Crystal record: VNi2Ge (P21/m)

The starting structure is a calculated one from the Alexandria database (agm005627059).

Method
r2SCAN: meta-GGA DFT (VASP), gave the structure
PBEsol: plane-wave DFT (VASP), relaxed for itself
RPA@r2SCAN: random-phase approximation (VASP), at the r2SCAN geometry
SevenNet-l3i5: machine-learned potential, relaxed for itself

Computing times, on virtual CPUs of a shared Intel Xeon server
Method | k-points | One run
r2SCAN (VASP) | 7×9×7 | not given
r2SCAN (GPAW) | 7×9×7 | 14 min on 8 CPUs
PBEsol (VASP) | 7×9×7 | not given
SCAN (VASP) | 7×9×7 | not given
RPA@r2SCAN (VASP) | n/a | not given
SevenNet-l3i5 | n/a | under 1 s on 1 CPU
One run is the wall time to compute the 8-atom cell from scratch, at fixed geometry with those k-points, plus any analysis of its bands, orbitals and charges, which differs between methods. The RPA's time for a cell covers about twenty starts of its program, on the primitive cell and several k-meshes, which count as one run.

The properties listed below are for a state with no moment on Ni. The RPA's numerical error is about 5 meV per atom in a crystal with a clear gap and 15 in one without, or at times three times that, so it doesn't resolve smaller differences. Its formation energies count from magnetic elements whose own energies can be 0.1 to 0.2 eV per atom off. The density of states is a broadened average over interpolated bands, and can be 20% or more from the value at the Fermi level itself.

Properties
Method | Formation energy (eV/atom) | Volume per atom (Å³) | Bulk modulus (GPa) | Density of states at E_F (states/eV per atom)
r2SCAN | −0.233 | 12.03 | n/a | 0.67
PBEsol | −0.293 | 11.89 | n/a | 0.80
RPA@r2SCAN | −0.245 | n/a | n/a | n/a
SevenNet-l3i5 | −0.235 | 12.29 | 161 | n/a

It has no band gap in r2SCAN, and the states at the Fermi level are mainly Ni d and V d.

Stability
At 0 K, SevenNet-l3i5 finds it unstable, with imaginary vibration in a supercell of 64 atoms (down to 50i cm⁻¹).

Structure
Monoclinic, P21/m (No. 11), with a = 5.048 Å, b = 3.793 Å, c = 5.213 Å, β = 105.4°
V 2e (0.351, 1/4, 0.104)
Ni 2e (0.135, 3/4, 0.291), 2e (0.362, 1/4, 0.591)
Ge 2e (0.861, 1/4, 0.230)